Relaxed structures: TiAg

The amount of In in TiAg was varied, by putting it in place of one Ag atom in cells of 32, 16 and 8 atoms. In each cell the atoms and the lattice relaxed.

In substituting for Ag in TiAg (P4/nmm), 6.25% In, relaxed in r2SCAN (VASP):
{"group": "I4mm", "cell": {"a": 8.229, "c": 16.328}, "sites": [["Ag", "2a", 0, 0, 0.811], ["Ag", "4b", 0, 0.5, 0.3108], ["Ag", "8c", 0.2481, 0.2481, 0.8108], ["Ag", "8d", 0, 0.2494, 0.9386], ["Ag", "8d", 0, 0.2532, 0.4404], ["In", "2a", 0, 0, 0.3181], ["Ti", "2a", 0, 0, 0.067], ["Ti", "2a", 0, 0, 0.5653], ["Ti", "4b", 0, 0.5, 0.0665], ["Ti", "8c", 0.2486, 0.2486, 0.0666], ["Ti", "8d", 0, 0.2484, 0.682], ["Ti", "8d", 0, 0.2518, 0.1827]]}

In substituting for Ag in TiAg (P4/nmm), 6.25% In, relaxed in PBEsol (VASP):
{"group": "I4mm", "cell": {"a": 8.137, "c": 16.146}, "sites": [["Ag", "2a", 0, 0, 0.8113], ["Ag", "4b", 0, 0.5, 0.3109], ["Ag", "8c", 0.2481, 0.2481, 0.8111], ["Ag", "8d", 0, 0.2495, 0.9384], ["Ag", "8d", 0, 0.2533, 0.4402], ["In", "2a", 0, 0, 0.3178], ["Ti", "2a", 0, 0, 0.0662], ["Ti", "2a", 0, 0, 0.5655], ["Ti", "4b", 0, 0.5, 0.0664], ["Ti", "8c", 0.2488, 0.2488, 0.0663], ["Ti", "8d", 0, 0.2487, 0.6825], ["Ti", "8d", 0, 0.2513, 0.1827]]}

In substituting for Ag in TiAg (P4/nmm), 12.5% In, relaxed in r2SCAN (VASP):
{"group": "I4mm", "cell": {"a": 5.84, "c": 16.333}, "sites": [["Ag", "2a", 0, 0, 0.9353], ["Ag", "4b", 0, 0.5, 0.4353], ["Ag", "8c", 0.2472, 0.2472, 0.0651], ["In", "2a", 0, 0, 0.4421], ["Ti", "2a", 0, 0, 0.1911], ["Ti", "2a", 0, 0, 0.6903], ["Ti", "4b", 0, 0.5, 0.1912], ["Ti", "8c", 0.2491, 0.2491, 0.8069]]}

In substituting for Ag in TiAg (P4/nmm), 12.5% In, relaxed in PBEsol (VASP):
{"group": "I4mm", "cell": {"a": 5.768, "c": 16.191}, "sites": [["Ag", "2a", 0, 0, 0.9354], ["Ag", "4b", 0, 0.5, 0.4357], ["Ag", "8c", 0.2473, 0.2473, 0.065], ["In", "2a", 0, 0, 0.4417], ["Ti", "2a", 0, 0, 0.1911], ["Ti", "2a", 0, 0, 0.6902], ["Ti", "4b", 0, 0.5, 0.191], ["Ti", "8c", 0.2491, 0.2491, 0.807]]}

In substituting for Ag in TiAg (P4/nmm), 25% In, relaxed in r2SCAN (VASP):
8
Lattice="-2.9519 0 -2.9519 -2.9519 0 2.9519 2.9519 8.1075 0" pbc="T T T"
Ag -2.952 2.994 -1.476
Ti 0 7.127 -1.476
Ti -4.428 0.908 0
Ti -1.476 0.908 0
Ag -1.476 5.129 0
Ag 1.476 5.129 0
In -2.952 3.108 1.476
Ti 0 7.126 1.476

In substituting for Ag in TiAg (P4/nmm), 25% In, relaxed in PBEsol (VASP):
8
Lattice="-2.9062 0 -2.9062 -2.9062 0 2.9062 2.9062 8.1008 0" pbc="T T T"
Ag -2.906 3 -1.453
Ti 0 7.124 -1.453
Ti -4.359 0.906 0
Ti -1.453 0.906 0
Ag -1.453 5.125 0
Ag 1.453 5.125 0
In -2.906 3.098 1.453
Ti 0 7.119 1.453

In substituting for Ag in TiAg (P4/nmm), 25% In, relaxed in PBE (GPAW):
8
Lattice="-2.9467 0 -2.9467 -2.9467 0 2.9467 2.9467 8.2769 0" pbc="T T T"
Ag -2.947 3.046 -1.473
Ti 0 7.29 -1.473
Ti -4.42 0.92 0
Ti -1.473 0.92 0
Ag -1.473 5.245 0
Ag 1.473 5.245 0
In -2.947 3.156 1.473
Ti 0 7.286 1.473
